Relaxed structures: In3GaP4

In In3GaP4, one Ga atom in 4 was replaced by Fe, Ru or Hg. All runs used one cell of 32 atoms, in which the atoms and the lattice relaxed.

In3GaP4 (Pm), relaxed in r2SCAN:
{"group": "Pm", "cell": {"a": 6.723, "b": 4.08, "c": 7.091, "beta": 90.01}, "sites": [["Ga", "1b", 0.5001, 0.5, 0.1661], ["In", "1a", 0.4996, 0, 0.6662], ["In", "1a", 0.9983, 0, 0.3277], ["In", "1b", 0.9996, 0.5, 0.839], ["P", "1a", 0.1208, 0, 0.6646], ["P", "1a", 0.6158, 0, 0.3181], ["P", "1b", 0.1459, 0.5, 0.168], ["P", "1b", 0.62, 0.5, 0.8502]]}

In3GaP4 (Pm), relaxed in PBEsol:
{"group": "Pm", "cell": {"a": 6.691, "b": 4.063, "c": 7.058, "beta": 90.02}, "sites": [["Ga", "1b", 0.5003, 0.5, 0.1665], ["In", "1a", 0.4999, 0, 0.6661], ["In", "1a", 0.9979, 0, 0.3276], ["In", "1b", 0.9997, 0.5, 0.839], ["P", "1a", 0.121, 0, 0.6644], ["P", "1a", 0.6156, 0, 0.3182], ["P", "1b", 0.1455, 0.5, 0.1682], ["P", "1b", 0.6201, 0.5, 0.85]]}

In3GaP4 (Pm), relaxed in HSE06:
{"group": "Pm", "cell": {"a": 6.716, "b": 4.082, "c": 7.091, "beta": 90.01}, "sites": [["Ga", "1b", 0.5002, 0.5, 0.1662], ["In", "1a", 0.4998, 0, 0.6662], ["In", "1a", 0.9986, 0, 0.328], ["In", "1b", 0.9997, 0.5, 0.8387], ["P", "1a", 0.1209, 0, 0.6648], ["P", "1a", 0.616, 0, 0.3188], ["P", "1b", 0.1447, 0.5, 0.168], ["P", "1b", 0.6201, 0.5, 0.8493]]}

Fe substituting for Ga in In3GaP4 (Pm), 1 in 4, spin-polarized, relaxed in r2SCAN:
32
Lattice="-6.7136 0 -7.08 6.7142 0 -7.0806 -6.7139 -8.1675 0.0003" pbc="T T T"
P -5.676 -6.126 -12.971
P -2.593 -4.079 -11.926
In -6.722 -8.159 -11.849
P -5.905 -8.167 -9.457
P -5.905 -4.085 -9.457
In -3.357 -4.078 -9.454
In 3.357 -0.005 -9.454
In -10.068 -8.16 -9.442
P 0.814 -4.089 -9.45
In -6.727 -6.126 -8.224
In -0.006 -6.126 -8.207
In -6.714 -2.04 -8.221
In 0 -2.043 -8.222
P -9.281 -6.126 -8.105
P -2.557 -6.126 -8.149
P -2.551 -2.04 -8.142
Fe -10.048 -6.126 -5.88
P -5.747 -6.126 -5.888
Ga -3.37 -6.126 -5.911
Ga -3.352 -2.052 -5.899
P -5.733 -2.042 -5.888
P 0.981 -2.041 -5.888
Ga 3.362 -2.032 -5.899
P -2.58 -8.155 -4.834
In -6.737 -4.078 -4.755
P -2.58 -4.096 -4.834
In -0.009 -4.093 -4.769
P -2.593 -0.004 -4.846
In -0.023 -0.005 -4.755
P -5.901 -8.163 -2.369
In -3.354 -4.092 -2.362
P -2.551 -2.044 -1.061

Fe substituting for Ga in In3GaP4 (Pm), 1 in 4, spin-polarized, relaxed in PBEsol:
32
Lattice="-6.6757 0 -7.0372 6.6783 0 -7.0396 -6.677 -8.1163 0.0012" pbc="T T T"
P -5.589 -6.087 -12.894
P -2.593 -4.085 -11.876
In -6.683 -8.095 -11.786
In -10.003 -8.097 -9.382
P -5.871 -8.112 -9.405
P -5.871 -4.063 -9.405
In -3.334 -4.054 -9.411
P 0.814 -4.067 -9.395
In 3.343 -0.004 -9.412
In -6.705 -6.087 -8.173
In -6.674 -2.027 -8.173
In 0.003 -2.031 -8.174
P -2.54 -6.087 -8.103
In -0.003 -6.087 -8.144
P -2.535 -2.026 -8.096
P -9.245 -6.087 -8.007
P -5.721 -6.087 -5.851
Ga -3.355 -6.087 -5.876
Ga -3.328 -2.033 -5.857
Ga 3.349 -2.025 -5.858
Fe -9.983 -6.087 -5.832
P -5.703 -2.03 -5.848
P 0.974 -2.028 -5.849
P -9.272 -8.09 -4.836
P -2.564 -8.101 -4.804
P -2.564 -4.073 -4.804
In -6.717 -4.054 -4.724
In -0.008 -4.079 -4.749
In -0.04 -0.004 -4.726
P -5.864 -8.107 -2.355
In -3.328 -4.078 -2.344
P -2.536 -2.032 -1.058

Fe substituting for Ga in In3GaP4 (Pm), 1 in 4, spin-polarized, relaxed in HSE06:
32
Lattice="-6.7094 0 -7.0834 6.7086 0 -7.0826 -6.709 -8.1781 -0.0004" pbc="T T T"
P -5.702 -6.134 -12.976
P -2.586 -4.075 -11.92
In -6.716 -8.174 -11.848
P -5.901 -4.089 -9.458
In -3.356 -4.085 -9.453
P 0.811 -4.092 -9.453
P 0.808 0 -9.457
In 3.353 -0.004 -9.453
In -10.063 -8.176 -9.447
In -6.717 -6.134 -8.229
P -2.554 -6.134 -8.158
In -0.005 -6.134 -8.219
In -6.71 -2.043 -8.227
P -2.55 -2.044 -8.152
In -0.001 -2.046 -8.227
P -9.269 -6.134 -8.133
Fe -10.044 -6.134 -5.886
P -5.749 -6.134 -5.89
Ga -3.362 -6.134 -5.911
Ga -3.351 -2.057 -5.903
P -5.738 -2.045 -5.892
P 0.971 -2.044 -5.891
Ga 3.359 -2.032 -5.902
P -2.576 -8.167 -4.83
In -6.726 -4.084 -4.757
P -2.576 -4.1 -4.83
In -0.007 -4.093 -4.765
P -2.585 -0.014 -4.837
In -0.017 -0.005 -4.756
P -5.897 -8.176 -2.371
In -3.354 -4.091 -2.364
P -2.549 -2.045 -1.069

Ru substituting for Ga in In3GaP4 (Pm), 1 in 4, spin-polarized, relaxed in r2SCAN:
32
Lattice="-6.6761 0 -7.0345 6.6869 0 -7.0446 -6.6815 -8.215 0.0051" pbc="T T T"
P -5.516 -6.161 -12.892
P -2.621 -4.093 -11.924
In -6.64 -8.19 -11.791
In -10.015 -8.2 -9.355
P -5.89 -8.203 -9.38
In -3.345 -8.203 -9.417
P -5.89 -4.12 -9.38
In -3.345 -4.119 -9.417
P 0.803 -4.107 -9.406
In 0.036 -6.161 -8.158
In 0 -2.059 -8.182
In -6.681 -2.049 -8.177
In -6.722 -6.161 -8.149
P -2.52 -6.161 -8.108
P -2.546 -2.071 -8.112
P -9.291 -6.161 -7.942
Ga -3.341 -6.161 -5.874
Ga -3.331 -2.116 -5.867
P 0.975 -2.042 -5.851
Ga 3.351 -1.992 -5.872
Ru -9.925 -6.161 -5.765
P -5.714 -6.161 -5.836
P -5.706 -2.065 -5.846
P -2.626 -0.015 -4.884
P -2.541 -8.171 -4.793
P -2.541 -4.151 -4.793
In 0.036 -4.133 -4.756
In -6.728 -4.107 -4.743
In -0.047 -0.001 -4.748
P 0.797 -0.001 -2.367
In -3.339 -4.122 -2.321
P -2.551 -2.037 -1.072

Ru substituting for Ga in In3GaP4 (Pm), 1 in 4, spin-polarized, relaxed in PBEsol:
32
Lattice="-6.6459 0 -7.0087 6.6615 0 -7.0234 -6.6537 -8.1622 0.0074" pbc="T T T"
P -5.467 -6.122 -12.85
P -2.611 -4.098 -11.883
In -6.613 -8.13 -11.752
P -5.861 -8.15 -9.351
In -3.326 -8.151 -9.385
P -5.861 -4.093 -9.351
In -3.326 -4.093 -9.385
P 0.805 -4.083 -9.378
In -9.967 -8.141 -9.326
In 0.004 -2.047 -8.153
In -6.698 -6.122 -8.124
P -2.505 -6.122 -8.078
In 0.038 -6.122 -8.123
P -2.532 -2.051 -8.082
In -6.65 -2.035 -8.146
P -9.254 -6.122 -7.894
Ga -3.326 -6.122 -5.854
P -5.69 -6.122 -5.82
Ga -3.312 -2.092 -5.842
P -5.683 -2.049 -5.823
P 0.971 -2.032 -5.83
Ga 3.341 -1.989 -5.85
Ru -9.879 -6.122 -5.743
P -9.272 -8.145 -4.86
P -2.53 -8.121 -4.775
P -2.53 -4.123 -4.775
In -6.704 -8.16 -4.725
In -6.704 -4.083 -4.725
In 0.032 -4.114 -4.743
P -5.857 -8.161 -2.354
In -3.321 -4.102 -2.317
P -2.539 -2.03 -1.066

Hg substituting for Ga in In3GaP4 (Pm), 1 in 4, relaxed in r2SCAN:
32
Lattice="-6.7644 0 -7.0793 6.7716 0 -7.0862 -6.768 -8.2085 0.0034" pbc="T T T"
P -5.893 -6.156 -12.962
In -6.827 -8.207 -11.852
P -2.528 -3.972 -11.855
In -10.145 -8.2 -9.451
P -5.926 -4.083 -9.471
P 0.842 -0.021 -9.475
In -3.376 -4.06 -9.445
P 0.838 -4.115 -9.434
In 3.392 -0.045 -9.448
P -9.264 -6.156 -8.259
In -6.739 -6.156 -8.266
P -2.613 -6.156 -8.18
In -0.058 -6.156 -8.218
In -6.769 -2.051 -8.219
In -0.001 -2.053 -8.223
P -2.557 -2.029 -8.125
P -5.803 -6.156 -5.89
Ga -3.411 -6.156 -5.92
Ga -3.372 -2.063 -5.882
P 1.01 -2.076 -5.891
P -5.758 -2.029 -5.888
Ga 3.396 -2.041 -5.886
Hg -10.133 -6.156 -5.847
P -2.633 -8.198 -4.85
P -2.633 -4.115 -4.85
In -0.063 -4.106 -4.772
P -2.531 -0.132 -4.772
In 0.013 -0.036 -4.752
In -6.754 -4.069 -4.749
In -3.381 -4.113 -2.372
P -5.934 -8.198 -2.348
P -2.561 -2.076 -1.042

Hg substituting for Ga in In3GaP4 (Pm), 1 in 4, relaxed in PBEsol:
32
Lattice="-6.7317 0 -7.0463 6.7387 0 -7.0529 -6.7352 -8.165 0.0033" pbc="T T T"
P -5.852 -6.124 -12.901
In -6.799 -8.161 -11.797
P -2.519 -3.967 -11.803
In -10.093 -8.154 -9.409
P -5.895 -4.062 -9.43
P 0.835 -4.094 -9.389
In -3.357 -4.037 -9.403
P 0.84 -0.02 -9.433
In 3.378 -0.046 -9.406
P -9.222 -6.124 -8.208
In -6.706 -6.124 -8.226
In -0.061 -6.124 -8.176
In -6.736 -2.042 -8.181
In -0.001 -2.041 -8.184
P -2.602 -6.124 -8.142
P -2.545 -2.016 -8.088
P -5.778 -6.124 -5.861
Ga -3.394 -6.124 -5.89
P 1.002 -2.066 -5.863
P -5.733 -2.016 -5.859
Ga -3.354 -2.047 -5.853
Ga 3.381 -2.035 -5.856
Hg -10.081 -6.124 -5.823
P -2.622 -8.156 -4.827
P -2.622 -4.092 -4.827
In -0.067 -4.087 -4.751
P -2.522 -0.116 -4.753
In -6.724 -4.047 -4.725
In 0.011 -0.035 -4.728
In -3.362 -4.094 -2.363
P -5.904 -8.153 -2.336
P -2.548 -2.066 -1.039

Hg substituting for Ga in In3GaP4 (Pm), 1 in 4, relaxed in HSE06:
32
Lattice="-6.7399 0 -7.1092 6.745 0 -7.114 -6.7425 -8.2028 0.0024" pbc="T T T"
P -5.881 -6.152 -13.022
In -6.791 -8.201 -11.892
P -2.531 -3.977 -11.89
In -10.101 -8.193 -9.501
P -5.91 -4.082 -9.508
In -3.359 -4.055 -9.48
P 0.83 -4.111 -9.478
P 0.833 -0.019 -9.51
In 3.384 -0.046 -9.483
P -9.244 -6.152 -8.297
In -6.717 -6.152 -8.296
In -0.047 -6.152 -8.253
In 0.003 -2.052 -8.255
In -6.74 -2.049 -8.253
P -2.604 -6.152 -8.214
P -2.553 -2.024 -8.162
Hg -10.083 -6.152 -5.885
P -5.793 -6.152 -5.919
Ga -3.392 -6.152 -5.948
Ga -3.354 -2.057 -5.909
P 0.991 -2.07 -5.918
P -5.751 -2.031 -5.916
Ga 3.388 -2.044 -5.912
P -2.62 -8.193 -4.867
P -2.62 -4.111 -4.867
In -6.73 -4.07 -4.763
In -0.051 -4.104 -4.783
P -2.534 -0.125 -4.779
In 0.012 -0.032 -4.765
P -5.915 -8.194 -2.364
In -3.361 -4.112 -2.392
P -2.556 -2.078 -1.051
